Relaxed structures: Si2GeO6

Biaxial strain was applied to Si2GeO6 in the (001) plane. Positive strain is tensile. Indices refer to the conventional cell of the ordered crystal (C222). On the hexagonal axes of the simpler crystal in which Ge and Si aren't told apart, (001) is of the type {0001}. The atoms and the rest of the lattice relaxed, so that the only stress is the imposed one.

Si2GeO6 (C222), +1% biaxial strain in the (001) plane, relaxed in PBE (VASP):
{"group": "C222", "cell": {"a": 5.219, "b": 9.194, "c": 5.628}, "sites": [["Ge", "2c", 0, 0.5, 0.5], ["O", "4g", 0, 0.2185, 0], ["O", "8l", 0.2062, 0.3944, 0.3269], ["Si", "4k", 0.25, 0.25, 0.1639]]}

Si2GeO6 (C222), +2% biaxial strain in the (001) plane, relaxed in PBE (VASP):
{"group": "C222", "cell": {"a": 5.27, "b": 9.285, "c": 5.555}, "sites": [["Ge", "2c", 0, 0.5, 0.5], ["O", "4g", 0, 0.2192, 0], ["O", "8l", 0.2051, 0.3937, 0.3276], ["Si", "4k", 0.25, 0.25, 0.164]]}

Si2GeO6 (C222), +3% biaxial strain in the (001) plane, relaxed in PBE (VASP):
{"group": "C222", "cell": {"a": 5.322, "b": 9.376, "c": 5.481}, "sites": [["Ge", "2c", 0, 0.5, 0.5], ["O", "4g", 0, 0.2198, 0], ["O", "8l", 0.2042, 0.3931, 0.3284], ["Si", "4k", 0.25, 0.25, 0.1641]]}

Si2GeO6 (C222), +3% biaxial strain in the (001) plane, other dimensions held, relaxed in PBE (VASP):
{"group": "C222", "cell": {"a": 5.322, "b": 9.376, "c": 5.7}, "sites": [["Ge", "2c", 0, 0.5, 0.5], ["O", "4g", 0, 0.22, 0], ["O", "8l", 0.1981, 0.3918, 0.326], ["Si", "4k", 0.25, 0.25, 0.1626]]}
